Relaxed structures: MgTiO3

Films of MgTiO3 with (0001) faces were cut to different thicknesses. Each has the bulk's composition, and bare surfaces. The in-plane lattice was held at the bulk's, and all atoms relaxed.

The (0001) surface of MgTiO3 (R-3), 4.7 Å film, relaxed in PBE:
10
Lattice="5.0962 0 0 -2.5481 4.4135 0 0 0 17.028" pbc="T T F"
Ti 2.548 1.471 6.807
O 1.708 0.016 7.317
O 4.228 1.471 7.317
O 1.708 2.926 7.317
Mg 0 0 8.514
Mg 0 2.942 8.514
O 3.388 0.016 9.711
O 0.868 1.471 9.711
O 3.388 2.926 9.711
Ti 2.548 1.471 10.221

The (0001) surface of MgTiO3 (R-3), 9.4 Å film, relaxed in PBE:
20
Lattice="5.0962 0 0 -2.5481 4.4135 0 0 0 21.7061" pbc="T T F"
Ti 2.548 1.471 6.871
O 1.649 0.027 7.3
O 4.248 1.414 7.3
O 1.748 2.972 7.3
Mg 0 2.942 8.286
Mg 0 0 8.628
O 0.873 1.623 9.72
O -1.579 2.846 9.72
O 0.706 4.358 9.72
Ti 2.548 1.471 10.535
Ti 0 2.942 11.171
O 1.842 0.056 11.986
O 4.127 1.567 11.986
O 1.675 2.791 11.986
Mg 0 0 13.078
Mg 2.548 1.471 13.42
O 0.801 1.442 14.406
O -1.7 2.999 14.406
O 0.899 4.386 14.406
Ti 0 2.942 14.835

The (0001) surface of MgTiO3 (R-3), 14.0 Å film, relaxed in PBE:
30
Lattice="5.0962 0 0 -2.5481 4.4135 0 0 0 26.3841" pbc="T T F"
Ti 2.548 1.471 6.867
O 1.651 0.028 7.302
O 4.247 1.416 7.302
O 1.747 2.97 7.302
Mg 0 2.942 8.293
Mg 0 0 8.625
O 0.866 1.619 9.725
O -1.579 2.854 9.725
O 0.713 4.354 9.725
Ti 2.548 1.471 10.537
Ti 0 2.942 11.179
O 1.86 0.07 11.978
O 4.106 1.575 11.978
O 1.679 2.768 11.978
Mg 0 0 12.877
Mg 2.548 1.471 13.507
O 0.689 1.401 14.406
O -1.679 3.117 14.406
O 0.99 4.309 14.406
Ti 0 2.942 15.205
Ti 0 0 15.847
O -0.713 1.53 16.659
O 1.579 3.031 16.659
O -0.866 4.266 16.659
Mg 2.548 1.471 17.759
Mg 0 2.942 18.091
O 3.398 0.055 19.082
O 0.897 1.443 19.082
O 3.35 2.915 19.082
Ti 0 0 19.517

The (0001) surface of MgTiO3 (R-3), 18.7 Å film, relaxed in PBE:
40
Lattice="5.0962 0 0 -2.5481 4.4135 0 0 0 31.0622" pbc="T T F"
Ti 2.548 1.471 6.864
O 1.651 0.028 7.302
O 4.246 1.416 7.302
O 1.747 2.969 7.302
Mg 0 2.942 8.293
Mg 0 0 8.625
O 0.866 1.619 9.725
O -1.579 2.854 9.725
O 0.713 4.354 9.725
Ti 2.548 1.471 10.536
Ti 0 2.942 11.18
O 1.859 0.07 11.979
O 4.107 1.575 11.979
O 1.679 2.769 11.979
Mg 0 0 12.884
Mg 2.548 1.471 13.5
O 0.695 1.398 14.41
O -1.685 3.113 14.41
O 0.99 4.317 14.41
Ti 0 2.942 15.207
Ti 0 0 15.855
O -0.695 1.545 16.652
O 1.558 3.039 16.652
O -0.863 4.243 16.652
Mg 2.548 1.471 17.562
Mg 0 2.942 18.178
O 3.417 0.173 19.084
O 0.99 1.367 19.084
O 3.237 2.873 19.084
Ti 0 0 19.883
Ti 2.548 1.471 20.526
O 1.579 0.088 21.337
O 4.23 1.323 21.337
O 1.835 3.002 21.337
Mg 0 2.942 22.437
Mg 0 0 22.769
O 0.85 1.526 23.761
O -1.651 2.914 23.761
O 0.801 4.387 23.761
Ti 2.548 1.471 24.198
